Relaxed structures: InAs

In InAs, every As atom was replaced by N, P or Sb. Each began in the structure of InAs, and the atoms and the lattice relaxed within its symmetry.

InN (Pa-3), relaxed in PBEsol:
{"group": "Pa-3", "cell": {"a": 6.123}, "sites": [["In", "8c", 0.1491, 0.6491, 0.8509], ["N", "8c", 0.15, 0.15, 0.15]]}

InP (Pa-3), relaxed in PBEsol:
{"group": "Pa-3", "cell": {"a": 7.17}, "sites": [["In", "8c", 0.1579, 0.6579, 0.8421], ["P", "8c", 0.1386, 0.1386, 0.1386]]}

InSb (Pa-3), relaxed in PBEsol:
{"group": "Pa-3", "cell": {"a": 7.935}, "sites": [["In", "8c", 0.1653, 0.6653, 0.8347], ["Sb", "8c", 0.1291, 0.1291, 0.1291]]}

InP (Pa-3), held on the lattice of InAs, relaxed in PBEsol:
{"group": "Pa-3", "cell": {"a": 7.423}, "sites": [["In", "8c", 0.1603, 0.6603, 0.8397], ["P", "8c", 0.141, 0.141, 0.141]]}
